GdAuOSe (P4/nmm)

This crystal was modelled from GdCuOSe (P4/nmm) by replacing Cu by Au.

The geometry is from PBEsol (our DFT code, 420 eV cutoff) under symmetry constraints. Single-point runs followed with PBEsol+SOC (VASP). Values from the hybrid HSE06 (VASP) follow a separate relaxation.

Computing times, on virtual CPUs of a shared AMD EPYC server
Method | k-points | One run
PBEsol (our DFT code) | 6×6×3 | 36 s on 1 CPU
PBEsol+SOC (VASP) | 6×6×3 | not given
r2SCAN (our DFT code) | 6×6×3 | 36 s on 1 CPU
r2SCANh (VASP) | 3×3×2 | not given
HSE06 (VASP) | 4×4×2 | not given
One run is the wall time to compute the 8-atom cell from scratch, at fixed geometry with those k-points, plus any analysis of its bands, orbitals and charges, which differs between methods. Semilocal runs correct the energies, forces and stresses of HSE06 (VASP) for a coarse k-mesh, and a single run's time leaves them out.

A machine-learned potential finds that this structure, once disturbed, distorts and gains at least 96 meV per atom. PBEsol: Without U the 4f levels lie too near the Fermi level. HSE06: An open 4f shell can settle in one of several states. PBEsol+SOC: Without U the 4f levels lie too near the Fermi level; the spins' axis needn't be the easy one; such a functional's orbital moments tend to be too small, by 30 to 50% in metallic Fe and Co and several times over in CoO; the orbital moments and any gap depend on which of an open shell's states the run finds, which needn't be the lowest. The HSE06 k-mesh is coarse, which can put its gap about 0.05 eV off. Bulk GdAuOSe was computed with parallel spins. At its relaxed geometry under PBEsol, the lower of two antiparallel starts ends within 15 meV per magnetic atom, so the true order is left open.

The crystal is tetragonal (P4/nmm). Its primitive cell in POSCAR format:
GdAuOSe
1.0
3.9285 0 0
0 3.9285 0
0 0 9.2633
O Au Se Gd
2 2 2 2
Direct
0 0 0.5
0.5 0.5 0.5
0 0 0
0.5 0.5 0
0.5 0 0.7855
0 0.5 0.2145
0.5 0 0.3767
0 0.5 0.6232

At 0 K, PBEsol finds it unstable, with imaginary vibration at the zone centre (down to 71i cm⁻¹).

Property | PBEsol | HSE06 | PBEsol+SOC
Band gap (eV) | 0.32 | 1.21 | 0.24
Formation energy (eV/atom) | −1.850 | −1.923 | n/a
Spin moment per atom (μB) | 1.75 | 1.75 | 1.74
Volume per atom (Å³) | 17.87 | 18.59 | n/a